Relaxed structures: Y3Ag2Al

In Y3Ag2Al, a fraction x of the Y atoms was replaced by Gd. Every composition used one cell of 12 atoms with 6 of these sites, and the atoms and the lattice relaxed.

Y3Ag2Al (P4/mmm), relaxed in PBEsol (our DFT code):
{"group": "P4/mmm", "cell": {"a": 3.558, "c": 10.867}, "sites": [["Ag", "2h", 0.5, 0.5, 0.1703], ["Al", "1d", 0.5, 0.5, 0.5], ["Y", "1a", 0, 0, 0], ["Y", "2g", 0, 0, 0.3332]]}

Y3Ag2Al (P4/mmm), relaxed in BEEF-vdW (VASP):
{"group": "P4/mmm", "cell": {"a": 3.619, "c": 11.065}, "sites": [["Ag", "2h", 0.5, 0.5, 0.1703], ["Al", "1d", 0.5, 0.5, 0.5], ["Y", "1a", 0, 0, 0], ["Y", "2g", 0, 0, 0.3368]]}

Y3Ag2Al (P4/mmm), relaxed in SCAN+rVV10 (VASP):
{"group": "P4/mmm", "cell": {"a": 3.59, "c": 10.82}, "sites": [["Ag", "2h", 0.5, 0.5, 0.1721], ["Al", "1d", 0.5, 0.5, 0.5], ["Y", "1a", 0, 0, 0], ["Y", "2g", 0, 0, 0.3321]]}

Y3Ag2Al (P4/mmm), relaxed in HSE06 (our DFT code):
{"group": "P4/mmm", "cell": {"a": 3.623, "c": 10.962}, "sites": [["Ag", "2h", 0.5, 0.5, 0.1718], ["Al", "1d", 0.5, 0.5, 0.5], ["Y", "1a", 0, 0, 0], ["Y", "2g", 0, 0, 0.3346]]}

GdY5Ag4Al2 (I4/mmm), spin-polarized, relaxed in r2SCAN (our DFT code):
{"group": "I4/mmm", "cell": {"a": 5.101, "c": 21.991}, "sites": [["Ag", "8g", 0, 0.5, 0.0863], ["Al", "4d", 0, 0.5, 0.25], ["Gd", "2a", 0, 0, 0], ["Y", "2b", 0, 0, 0.5], ["Y", "4e", 0, 0, 0.1673], ["Y", "4e", 0, 0, 0.3332]]}

GdY5Ag4Al2 (I4/mmm), spin-polarized, relaxed in HSE06 (our DFT code):
{"group": "I4/mmm", "cell": {"a": 5.127, "c": 22.016}, "sites": [["Ag", "8g", 0, 0.5, 0.0871], ["Al", "4d", 0, 0.5, 0.25], ["Gd", "2a", 0, 0, 0], ["Y", "2b", 0, 0, 0.5], ["Y", "4e", 0, 0, 0.1682], ["Y", "4e", 0, 0, 0.3325]]}

Gd2YAg2Al (I4mm), spin-polarized, relaxed in r2SCAN (our DFT code):
{"group": "I4mm", "cell": {"a": 5.139, "c": 21.918}, "sites": [["Ag", "4b", 0, 0.5, 0.0832], ["Ag", "4b", 0, 0.5, 0.4151], ["Al", "4b", 0, 0.5, 0.2509], ["Gd", "2a", 0, 0, 0.0005], ["Gd", "2a", 0, 0, 0.1669], ["Gd", "2a", 0, 0, 0.3328], ["Gd", "2a", 0, 0, 0.6679], ["Y", "2a", 0, 0, 0.4995], ["Y", "2a", 0, 0, 0.8338]]}

Gd2YAg2Al (I4mm), spin-polarized, relaxed in HSE06 (our DFT code):
{"group": "I4mm", "cell": {"a": 5.16, "c": 22.114}, "sites": [["Ag", "4b", 0, 0.5, 0.0841], ["Ag", "4b", 0, 0.5, 0.4144], ["Al", "4b", 0, 0.5, 0.251], ["Gd", "2a", 0, 0, 0.1676], ["Gd", "2a", 0, 0, 0.3328], ["Gd", "2a", 0, 0, 0.6684], ["Gd", "2a", 0, 0, 0.9996], ["Y", "2a", 0, 0, 0.4998], ["Y", "2a", 0, 0, 0.8328]]}

Gd5YAg4Al2 (I4/mmm), spin-polarized, relaxed in r2SCAN (our DFT code):
{"group": "I4/mmm", "cell": {"a": 5.139, "c": 22.002}, "sites": [["Ag", "8g", 0, 0.5, 0.0828], ["Al", "4d", 0, 0.5, 0.25], ["Gd", "2a", 0, 0, 0], ["Gd", "4e", 0, 0, 0.1663], ["Gd", "4e", 0, 0, 0.3327], ["Y", "2b", 0, 0, 0.5]]}

Gd5YAg4Al2 (I4/mmm), spin-polarized, relaxed in HSE06 (our DFT code):
{"group": "I4/mmm", "cell": {"a": 5.184, "c": 22.029}, "sites": [["Ag", "8g", 0, 0.5, 0.084], ["Al", "4d", 0, 0.5, 0.25], ["Gd", "2a", 0, 0, 0], ["Gd", "4e", 0, 0, 0.1674], ["Gd", "4e", 0, 0, 0.3319], ["Y", "2b", 0, 0, 0.5]]}

Gd3Ag2Al (P4/mmm), spin-polarized, relaxed in PBEsol (our DFT code):
{"group": "P4/mmm", "cell": {"a": 3.596, "c": 10.848}, "sites": [["Ag", "2h", 0.5, 0.5, 0.171], ["Al", "1d", 0.5, 0.5, 0.5], ["Gd", "1a", 0, 0, 0], ["Gd", "2g", 0, 0, 0.3352]]}

Gd3Ag2Al (P4/mmm), spin-polarized, relaxed in r2SCAN (our DFT code):
{"group": "P4/mmm", "cell": {"a": 3.613, "c": 11.156}, "sites": [["Ag", "2h", 0.5, 0.5, 0.1694], ["Al", "1d", 0.5, 0.5, 0.5], ["Gd", "1a", 0, 0, 0], ["Gd", "2g", 0, 0, 0.3347]]}

Gd3Ag2Al (P4/mmm), spin-polarized, relaxed in HSE06 (our DFT code):
{"group": "P4/mmm", "cell": {"a": 3.654, "c": 11.152}, "sites": [["Ag", "2h", 0.5, 0.5, 0.1685], ["Al", "1d", 0.5, 0.5, 0.5], ["Gd", "1a", 0, 0, 0], ["Gd", "2g", 0, 0, 0.3361]]}
